Relaxed structures: Ge3Sn

In Ge3Sn, every Ge atom was replaced by Si, Fe, Cu or Ag. Each began in the structure of Ge3Sn, and the atoms and the lattice relaxed within its symmetry.

Ge3Sn (Fm-3m), unstable to distortion according to a learned potential, relaxed in PW91 (GPAW):
{"group": "Fm-3m", "cell": {"a": 6.989}, "sites": [["Ge", "4b", 0, 0, 0.5], ["Ge", "8c", 0.25, 0.25, 0.25], ["Sn", "4a", 0, 0, 0]]}

Ge3Sn (Fm-3m), unstable to distortion according to a learned potential, relaxed in rSCAN (VASP):
{"group": "Fm-3m", "cell": {"a": 6.923}, "sites": [["Ge", "4b", 0, 0, 0.5], ["Ge", "8c", 0.25, 0.25, 0.25], ["Sn", "4a", 0, 0, 0]]}

Ge3Sn (Fm-3m), unstable to distortion according to a learned potential, relaxed in WC (SIESTA):
{"group": "Fm-3m", "cell": {"a": 6.941}, "sites": [["Ge", "4b", 0, 0, 0.5], ["Ge", "8c", 0.25, 0.25, 0.25], ["Sn", "4a", 0, 0, 0]]}

Si3Sn (Fm-3m), unstable to distortion according to a learned potential, relaxed in PW91 (GPAW):
{"group": "Fm-3m", "cell": {"a": 6.65}, "sites": [["Si", "4b", 0, 0, 0.5], ["Si", "8c", 0.25, 0.25, 0.25], ["Sn", "4a", 0, 0, 0]]}

Si3Sn (Fm-3m), unstable to distortion according to a learned potential, relaxed in WC (SIESTA):
{"group": "Fm-3m", "cell": {"a": 6.602}, "sites": [["Si", "4b", 0, 0, 0.5], ["Si", "8c", 0.25, 0.25, 0.25], ["Sn", "4a", 0, 0, 0]]}

Fe3Sn (Fm-3m), spin-polarized, relaxed in PW91 (GPAW):
{"group": "Fm-3m", "cell": {"a": 6.017}, "sites": [["Fe", "4b", 0, 0, 0.5], ["Fe", "8c", 0.25, 0.25, 0.25], ["Sn", "4a", 0, 0, 0]]}

Fe3Sn (Fm-3m), spin-polarized, relaxed in rSCAN (VASP):
{"group": "Fm-3m", "cell": {"a": 6.024}, "sites": [["Fe", "4b", 0, 0, 0.5], ["Fe", "8c", 0.25, 0.25, 0.25], ["Sn", "4a", 0, 0, 0]]}

Fe3Sn (Fm-3m), spin-polarized, relaxed in WC (SIESTA):
{"group": "Fm-3m", "cell": {"a": 5.971}, "sites": [["Fe", "4b", 0, 0, 0.5], ["Fe", "8c", 0.25, 0.25, 0.25], ["Sn", "4a", 0, 0, 0]]}

Cu3Sn (Fm-3m), unstable to distortion according to a learned potential, relaxed in PW91 (GPAW):
{"group": "Fm-3m", "cell": {"a": 6.176}, "sites": [["Cu", "4b", 0, 0, 0.5], ["Cu", "8c", 0.25, 0.25, 0.25], ["Sn", "4a", 0, 0, 0]]}

Cu3Sn (Fm-3m), unstable to distortion according to a learned potential, relaxed in WC (SIESTA):
{"group": "Fm-3m", "cell": {"a": 6.078}, "sites": [["Cu", "4b", 0, 0, 0.5], ["Cu", "8c", 0.25, 0.25, 0.25], ["Sn", "4a", 0, 0, 0]]}

Ag3Sn (Fm-3m), unstable to distortion according to a learned potential, relaxed in PW91 (GPAW):
{"group": "Fm-3m", "cell": {"a": 6.792}, "sites": [["Ag", "4b", 0, 0, 0.5], ["Ag", "8c", 0.25, 0.25, 0.25], ["Sn", "4a", 0, 0, 0]]}

Ag3Sn (Fm-3m), unstable to distortion according to a learned potential, relaxed in WC (SIESTA):
{"group": "Fm-3m", "cell": {"a": 6.68}, "sites": [["Ag", "4b", 0, 0, 0.5], ["Ag", "8c", 0.25, 0.25, 0.25], ["Sn", "4a", 0, 0, 0]]}

Cu3Sn (Fm-3m), held on the lattice of Ge3Sn, relaxed in PBEsol (Quantum ESPRESSO):
{"group": "Fm-3m", "cell": {"a": 6.867}, "sites": [["Cu", "4b", 0, 0, 0.5], ["Cu", "8c", 0.25, 0.25, 0.25], ["Sn", "4a", 0, 0, 0]]}

Cu3Sn (Fm-3m), held on the lattice of Ge3Sn, relaxed in PW91 (GPAW):
{"group": "Fm-3m", "cell": {"a": 6.989}, "sites": [["Cu", "4b", 0, 0, 0.5], ["Cu", "8c", 0.25, 0.25, 0.25], ["Sn", "4a", 0, 0, 0]]}

Cu3Sn (Fm-3m), held on the lattice of Ge3Sn, relaxed in WC (SIESTA):
{"group": "Fm-3m", "cell": {"a": 6.941}, "sites": [["Cu", "4b", 0, 0, 0.5], ["Cu", "8c", 0.25, 0.25, 0.25], ["Sn", "4a", 0, 0, 0]]}
